Ti7AlO12 (P1)

Ti7AlO12 was derived from Al2O3 (Pbcn) by replacing 87.5% of the Al by Ti in an ordered pattern.

Method
The geometry is from r2SCAN (VASP, 520 eV cutoff). Values from PBEsol (VASP) follow a separate relaxation.

Computing times, on virtual CPUs of a shared Intel Xeon server
Method | k-points | One run
r2SCAN (VASP) | 5×7×7 | not given
PBEsol (VASP) | 5×7×7 | not given
PBEsol+DMFT (w2dynamics) | 8×8×6 | 26 min on 16 CPUs
One run is the wall time to compute the 20-atom cell from scratch, at fixed geometry with those k-points, plus any analysis of its bands, orbitals and charges, which differs between methods. DMFT's k-points and times are for primitive cells, which can have fewer atoms, and one run covers its bands and all the iterations of its loop.

r2SCAN tends to overstate a metal's moments. r2SCAN often misses the gap of magnetic compounds like this one. Bulk Ti7AlO12 was computed with parallel spins. At its relaxed geometry under PBEsol, one antiparallel start ends about 25 meV per magnetic atom higher, and no other order was tried. That test may not hold for r2SCAN, which finds much larger moments.

Structure
The crystal is triclinic (P1). Its primitive cell in POSCAR format:
Ti7AlO12
1.0
7.405 0.0225 -0.0639
0.0154 5.2074 -0.0194
-0.0444 -0.0189 5.1995
O Ti Al
12 7 1
Direct
0.0011 0.9591 0.2435
0.0028 0.0387 0.7437
0.5098 0.5332 0.767
0.5064 0.4422 0.2496
0.1506 0.3846 0.3885
0.8448 0.6118 0.5917
0.3556 0.1157 0.906
0.6533 0.917 0.1132
0.6562 0.1175 0.6328
0.3412 0.8799 0.4064
0.8319 0.3835 0.0819
0.1567 0.6143 0.8938
0.1027 0.2593 0.0129
0.8914 0.7412 0.9743
0.3949 0.2459 0.5253
0.6029 0.7588 0.4809
0.4017 0.7573 0.0247
0.8868 0.248 0.4697
0.1039 0.743 0.5185
0.6054 0.2491 0.9757

Properties
Method | Formation energy (eV/atom) | Spin moment per atom (μB) | Volume per atom (Å³)
r2SCAN | −3.131 | 0.35 | 10.02
PBEsol | n/a | 0.08 | n/a

It has no band gap in r2SCAN, and the states at the Fermi level are mainly Ti d. Dynamical mean-field theory (PBEsol+DMFT in w2dynamics; U = 4.6 eV and J = 0.57 eV on Ti d; a static U of 8 eV on O p) describes the paramagnet at 600 K. Such results depend on U and J, and some true Mott insulators stay metals. The paramagnet is a Fermi liquid. It has a mass enhancement of 2.1 and unscreened d moments of up to 0.7 μB.

Stability
At 0 K, the machine-learned potential SevenNet-0 finds no imaginary vibration in a supercell of 80 atoms.